Relaxed structures: Ca2Ir3NiGe4

In Ca2Ir3NiGe4, one Ge atom in 12 (site 1 of 3) was replaced by In or Sn. All runs used one cell of 30 atoms, in which the atoms and the lattice relaxed.

Ca2Ir3NiGe4 (C222), relaxed in r2SCAN:
{"group": "C222", "cell": {"a": 5.853, "b": 5.859, "c": 10.293}, "sites": [["Ca", "4k", 0.25, 0.25, 0.7519], ["Ge", "2c", 0, 0.5, 0.5], ["Ge", "2d", 0, 0, 0.5], ["Ge", "4k", 0.25, 0.25, 0.1272], ["Ir", "2b", 0, 0.5, 0], ["Ir", "4k", 0.25, 0.25, 0.3681], ["Ni", "2a", 0, 0, 0]]}

Ca2Ir3NiGe4 (C222), relaxed in PBEsol:
{"group": "C222", "cell": {"a": 5.809, "b": 5.81, "c": 10.318}, "sites": [["Ca", "4k", 0.25, 0.25, 0.7529], ["Ge", "2c", 0, 0.5, 0.5], ["Ge", "2d", 0, 0, 0.5], ["Ge", "4k", 0.25, 0.25, 0.1279], ["Ir", "2b", 0, 0.5, 0], ["Ir", "4k", 0.25, 0.25, 0.3672], ["Ni", "2a", 0, 0, 0]]}

Ca2Ir3NiGe4 (C222), relaxed in HSE06:
{"group": "C222", "cell": {"a": 5.813, "b": 5.82, "c": 10.382}, "sites": [["Ca", "4k", 0.25, 0.25, 0.7516], ["Ge", "2c", 0, 0.5, 0.5], ["Ge", "2d", 0, 0, 0.5], ["Ge", "4k", 0.25, 0.25, 0.1283], ["Ir", "2b", 0, 0.5, 0], ["Ir", "4k", 0.25, 0.25, 0.3678], ["Ni", "2a", 0, 0, 0]]}

In substituting for Ge (site 1 of 3) in Ca2Ir3NiGe4 (C222), 1 in 12, relaxed in r2SCAN:
{"group": "C222", "cell": {"a": 5.863, "b": 17.578, "c": 10.405}, "sites": [["Ca", "4k", 0.25, 0.25, 0.2439], ["Ca", "8l", 0.2463, 0.417, 0.7552], ["Ge", "2d", 0, 0, 0.5], ["Ge", "4h", 0, 0.17, 0.5], ["Ge", "4h", 0, 0.3338, 0.5], ["Ge", "4k", 0.25, 0.25, 0.8743], ["Ge", "8l", 0.2496, 0.0832, 0.1254], ["In", "2c", 0, 0.5, 0.5], ["Ir", "2b", 0, 0.5, 0], ["Ir", "4g", 0, 0.1666, 0], ["Ir", "4k", 0.25, 0.25, 0.6343], ["Ir", "8l", 0.2338, 0.0888, 0.3615], ["Ni", "2a", 0, 0, 0], ["Ni", "4g", 0, 0.3332, 0]]}

In substituting for Ge (site 1 of 3) in Ca2Ir3NiGe4 (C222), 1 in 12, relaxed in PBEsol:
{"group": "C222", "cell": {"a": 5.816, "b": 17.431, "c": 10.431}, "sites": [["Ca", "4k", 0.25, 0.25, 0.2427], ["Ca", "8l", 0.2458, 0.4171, 0.7557], ["Ge", "2d", 0, 0, 0.5], ["Ge", "4h", 0, 0.1701, 0.5], ["Ge", "4h", 0, 0.3338, 0.5], ["Ge", "4k", 0.25, 0.25, 0.8736], ["Ge", "8l", 0.2494, 0.0831, 0.1261], ["In", "2c", 0, 0.5, 0.5], ["Ir", "2b", 0, 0.5, 0], ["Ir", "4g", 0, 0.1666, 0], ["Ir", "4k", 0.25, 0.25, 0.6353], ["Ir", "8l", 0.2334, 0.0889, 0.3608], ["Ni", "2a", 0, 0, 0], ["Ni", "4g", 0, 0.3333, 0]]}

In substituting for Ge (site 1 of 3) in Ca2Ir3NiGe4 (C222), 1 in 12, relaxed in HSE06:
{"group": "C222", "cell": {"a": 5.829, "b": 17.467, "c": 10.478}, "sites": [["Ca", "4k", 0.25, 0.25, 0.2433], ["Ca", "8l", 0.2456, 0.4173, 0.7538], ["Ge", "2d", 0, 0, 0.5], ["Ge", "4h", 0, 0.1705, 0.5], ["Ge", "4h", 0, 0.3335, 0.5], ["Ge", "4k", 0.25, 0.25, 0.8745], ["Ge", "8l", 0.2496, 0.0828, 0.1269], ["In", "2c", 0, 0.5, 0.5], ["Ir", "2b", 0, 0.5, 0], ["Ir", "4g", 0, 0.1661, 0], ["Ir", "4k", 0.25, 0.25, 0.6356], ["Ir", "8l", 0.2335, 0.0894, 0.3614], ["Ni", "2a", 0, 0, 0], ["Ni", "4g", 0, 0.3336, 0]]}

Sn substituting for Ge (site 1 of 3) in Ca2Ir3NiGe4 (C222), 1 in 12, relaxed in r2SCAN:
{"group": "C222", "cell": {"a": 5.88, "b": 17.665, "c": 10.343}, "sites": [["Ca", "4k", 0.25, 0.25, 0.2438], ["Ca", "8l", 0.2481, 0.4167, 0.7554], ["Ge", "2d", 0, 0, 0.5], ["Ge", "4h", 0, 0.1699, 0.5], ["Ge", "4h", 0, 0.3321, 0.5], ["Ge", "4k", 0.25, 0.25, 0.8753], ["Ge", "8l", 0.2497, 0.0831, 0.1259], ["Ir", "2b", 0, 0.5, 0], ["Ir", "4g", 0, 0.1664, 0], ["Ir", "4k", 0.25, 0.25, 0.6348], ["Ir", "8l", 0.2379, 0.0883, 0.3641], ["Ni", "2a", 0, 0, 0], ["Ni", "4g", 0, 0.3334, 0], ["Sn", "2c", 0, 0.5, 0.5]]}

Sn substituting for Ge (site 1 of 3) in Ca2Ir3NiGe4 (C222), 1 in 12, relaxed in PBEsol:
{"group": "C222", "cell": {"a": 5.835, "b": 17.533, "c": 10.36}, "sites": [["Ca", "4k", 0.25, 0.25, 0.2427], ["Ca", "8l", 0.2478, 0.4167, 0.7562], ["Ge", "2d", 0, 0, 0.5], ["Ge", "4h", 0, 0.1699, 0.5], ["Ge", "4h", 0, 0.3321, 0.5], ["Ge", "4k", 0.25, 0.25, 0.8747], ["Ge", "8l", 0.2496, 0.0831, 0.1265], ["Ir", "2b", 0, 0.5, 0], ["Ir", "4g", 0, 0.1664, 0], ["Ir", "4k", 0.25, 0.25, 0.6356], ["Ir", "8l", 0.2375, 0.0884, 0.3634], ["Ni", "2a", 0, 0, 0], ["Ni", "4g", 0, 0.3335, 0], ["Sn", "2c", 0, 0.5, 0.5]]}

Sn substituting for Ge (site 1 of 3) in Ca2Ir3NiGe4 (C222), 1 in 12, relaxed in HSE06:
{"group": "C222", "cell": {"a": 5.846, "b": 17.583, "c": 10.398}, "sites": [["Ca", "4k", 0.25, 0.25, 0.2429], ["Ca", "8l", 0.2477, 0.4169, 0.7536], ["Ge", "2d", 0, 0, 0.5], ["Ge", "4h", 0, 0.1707, 0.5], ["Ge", "4h", 0, 0.3315, 0.5], ["Ge", "4k", 0.25, 0.25, 0.8766], ["Ge", "8l", 0.2499, 0.4175, 0.1278], ["Ir", "2b", 0, 0.5, 0], ["Ir", "4g", 0, 0.1654, 0], ["Ir", "4k", 0.25, 0.25, 0.6368], ["Ir", "8l", 0.238, 0.089, 0.3646], ["Ni", "2a", 0, 0, 0], ["Ni", "4g", 0, 0.3339, 0], ["Sn", "2c", 0, 0.5, 0.5]]}
